Relaxed structures: Ga3BP4

In Ga3BP4, one B atom in 4 was replaced by Al, Ge or In. All runs used one cell of 32 atoms, in which the atoms and the lattice relaxed.

Al substituting for B in Ga3BP4 (Amm2), 1 in 4, relaxed in r2SCAN:
{"group": "Imm2", "cell": {"a": 7.48, "b": 14.933, "c": 10.605}, "sites": [["Al", "2a", 0, 0, 0.0024], ["B", "2b", 0, 0.5, 0.994], ["B", "4d", 0, 0.2529, 0.9999], ["Ga", "2a", 0, 0, 0.4987], ["Ga", "2b", 0, 0.5, 0.4984], ["Ga", "4d", 0, 0.2503, 0.4988], ["Ga", "8e", 0.2455, 0.3718, 0.7552], ["Ga", "8e", 0.2463, 0.3725, 0.2455], ["P", "4c", 0.228, 0.5, 0.8846], ["P", "4c", 0.2485, 0.5, 0.3706], ["P", "4d", 0, 0.1252, 0.6238], ["P", "4d", 0, 0.1409, 0.1209], ["P", "4d", 0, 0.3746, 0.1013], ["P", "4d", 0, 0.3752, 0.6248], ["P", "8e", 0.225, 0.2482, 0.8885]]}

Al substituting for B in Ga3BP4 (Amm2), 1 in 4, relaxed in PBEsol:
{"group": "Imm2", "cell": {"a": 7.459, "b": 14.874, "c": 10.572}, "sites": [["Al", "2a", 0, 0, 0.003], ["B", "2b", 0, 0.5, 0.9945], ["B", "4d", 0, 0.2531, 0.0003], ["Ga", "2a", 0, 0, 0.4982], ["Ga", "2b", 0, 0.5, 0.4981], ["Ga", "4d", 0, 0.2503, 0.4983], ["Ga", "8e", 0.2455, 0.3717, 0.7554], ["Ga", "8e", 0.2456, 0.3721, 0.2452], ["P", "4c", 0.2269, 0.5, 0.8852], ["P", "4c", 0.2486, 0.5, 0.3702], ["P", "4d", 0, 0.1252, 0.6238], ["P", "4d", 0, 0.1419, 0.1209], ["P", "4d", 0, 0.3748, 0.1], ["P", "4d", 0, 0.3752, 0.6248], ["P", "8e", 0.2238, 0.2481, 0.8892]]}

Al substituting for B in Ga3BP4 (Amm2), 1 in 4, relaxed in HSE06:
{"group": "Imm2", "cell": {"a": 7.483, "b": 14.939, "c": 10.628}, "sites": [["Al", "2a", 0, 0, 0.0022], ["B", "2b", 0, 0.5, 0.9944], ["B", "4d", 0, 0.2531, 0.0001], ["Ga", "2a", 0, 0, 0.4985], ["Ga", "2b", 0, 0.5, 0.4984], ["Ga", "4d", 0, 0.2503, 0.4986], ["Ga", "8e", 0.2454, 0.3717, 0.7553], ["Ga", "8e", 0.2462, 0.3724, 0.2454], ["P", "4c", 0.2271, 0.5, 0.885], ["P", "4c", 0.2487, 0.5, 0.3706], ["P", "4d", 0, 0.1252, 0.6238], ["P", "4d", 0, 0.1412, 0.1204], ["P", "4d", 0, 0.3747, 0.1006], ["P", "4d", 0, 0.3751, 0.6248], ["P", "8e", 0.2241, 0.2482, 0.8889]]}

Ge substituting for B in Ga3BP4 (Amm2), 1 in 4, relaxed in r2SCAN:
{"group": "Imm2", "cell": {"a": 7.465, "b": 15.097, "c": 10.543}, "sites": [["B", "2b", 0, 0.5, 0.9939], ["B", "4d", 0, 0.2556, 0.0008], ["Ga", "2a", 0, 0, 0.4981], ["Ga", "2b", 0, 0.5, 0.5007], ["Ga", "4d", 0, 0.2498, 0.4983], ["Ga", "8e", 0.2457, 0.3714, 0.7549], ["Ga", "8e", 0.2469, 0.3719, 0.2459], ["Ge", "2a", 0, 0, 0.0092], ["P", "4c", 0.2286, 0.5, 0.8828], ["P", "4c", 0.249, 0.5, 0.3702], ["P", "4d", 0, 0.1249, 0.6229], ["P", "4d", 0, 0.1484, 0.1213], ["P", "4d", 0, 0.3747, 0.6237], ["P", "4d", 0, 0.3763, 0.1007], ["P", "8e", 0.2244, 0.2488, 0.8883]]}

Ge substituting for B in Ga3BP4 (Amm2), 1 in 4, relaxed in PBEsol:
{"group": "Imm2", "cell": {"a": 7.444, "b": 15.033, "c": 10.508}, "sites": [["B", "2b", 0, 0.5, 0.9942], ["B", "4d", 0, 0.2558, 0.0009], ["Ga", "2a", 0, 0, 0.4978], ["Ga", "2b", 0, 0.5, 0.5005], ["Ga", "4d", 0, 0.2497, 0.4978], ["Ga", "8e", 0.2458, 0.3715, 0.7552], ["Ga", "8e", 0.2461, 0.3716, 0.2456], ["Ge", "2a", 0, 0, 0.0095], ["P", "4c", 0.2273, 0.5, 0.8835], ["P", "4c", 0.2489, 0.5, 0.3698], ["P", "4d", 0, 0.1249, 0.6231], ["P", "4d", 0, 0.1488, 0.1213], ["P", "4d", 0, 0.3746, 0.6237], ["P", "4d", 0, 0.3765, 0.0994], ["P", "8e", 0.2233, 0.2487, 0.889]]}

Ge substituting for B in Ga3BP4 (Amm2), 1 in 4, relaxed in HSE06:
{"group": "Imm2", "cell": {"a": 7.463, "b": 15.126, "c": 10.555}, "sites": [["B", "2b", 0, 0.5, 0.9943], ["B", "4d", 0, 0.2562, 0.001], ["Ga", "2a", 0, 0, 0.4978], ["Ga", "2b", 0, 0.5, 0.5003], ["Ga", "4d", 0, 0.2498, 0.4983], ["Ga", "8e", 0.2458, 0.3713, 0.7548], ["Ga", "8e", 0.2472, 0.3719, 0.246], ["Ge", "2a", 0, 0, 0.0111], ["P", "4c", 0.2277, 0.5, 0.8828], ["P", "4c", 0.2492, 0, 0.8709], ["P", "4d", 0, 0.1249, 0.6226], ["P", "4d", 0, 0.1491, 0.1202], ["P", "4d", 0, 0.3746, 0.6234], ["P", "4d", 0, 0.3768, 0.1002], ["P", "8e", 0.2234, 0.2489, 0.8886]]}

In substituting for B in Ga3BP4 (Amm2), 1 in 4, relaxed in r2SCAN:
{"group": "Imm2", "cell": {"a": 7.513, "b": 14.999, "c": 10.646}, "sites": [["B", "2b", 0, 0.5, 0.9929], ["B", "4d", 0, 0.2536, 0.001], ["Ga", "2a", 0, 0, 0.4986], ["Ga", "2b", 0, 0.5, 0.4978], ["Ga", "4d", 0, 0.2505, 0.4986], ["Ga", "8e", 0.2431, 0.3704, 0.7571], ["Ga", "8e", 0.2451, 0.3716, 0.2432], ["In", "2a", 0, 0, 0.0066], ["P", "4c", 0.2282, 0.5, 0.884], ["P", "4c", 0.2379, 0.5, 0.3633], ["P", "4d", 0, 0.1254, 0.6231], ["P", "4d", 0, 0.1483, 0.1288], ["P", "4d", 0, 0.3746, 0.0989], ["P", "4d", 0, 0.3753, 0.6245], ["P", "8e", 0.2237, 0.2472, 0.8896]]}

In substituting for B in Ga3BP4 (Amm2), 1 in 4, relaxed in PBEsol:
{"group": "Imm2", "cell": {"a": 7.489, "b": 14.935, "c": 10.611}, "sites": [["B", "2b", 0, 0.5, 0.9935], ["B", "4d", 0, 0.2537, 0.0012], ["Ga", "2a", 0, 0, 0.4981], ["Ga", "2b", 0, 0.5, 0.4976], ["Ga", "4d", 0, 0.2504, 0.498], ["Ga", "8e", 0.243, 0.3704, 0.7574], ["Ga", "8e", 0.2444, 0.3712, 0.2429], ["In", "2a", 0, 0, 0.007], ["P", "4c", 0.2271, 0.5, 0.8846], ["P", "4c", 0.2382, 0.5, 0.3631], ["P", "4d", 0, 0.1254, 0.6232], ["P", "4d", 0, 0.1491, 0.1287], ["P", "4d", 0, 0.3748, 0.0976], ["P", "4d", 0, 0.3753, 0.6244], ["P", "8e", 0.2226, 0.247, 0.8903]]}

In substituting for B in Ga3BP4 (Amm2), 1 in 4, relaxed in HSE06:
{"group": "Imm2", "cell": {"a": 7.516, "b": 15.007, "c": 10.667}, "sites": [["B", "2b", 0, 0.5, 0.9932], ["B", "4d", 0, 0.2538, 0.0011], ["Ga", "2a", 0, 0, 0.4984], ["Ga", "2b", 0, 0.5, 0.4979], ["Ga", "4d", 0, 0.2505, 0.4984], ["Ga", "8e", 0.243, 0.3703, 0.7572], ["Ga", "8e", 0.2449, 0.3715, 0.2432], ["In", "2a", 0, 0, 0.0063], ["P", "4c", 0.2273, 0.5, 0.8843], ["P", "4c", 0.2382, 0.5, 0.3635], ["P", "4d", 0, 0.1253, 0.6231], ["P", "4d", 0, 0.1485, 0.1281], ["P", "4d", 0, 0.3747, 0.0983], ["P", "4d", 0, 0.3752, 0.6246], ["P", "8e", 0.2229, 0.2472, 0.89]]}
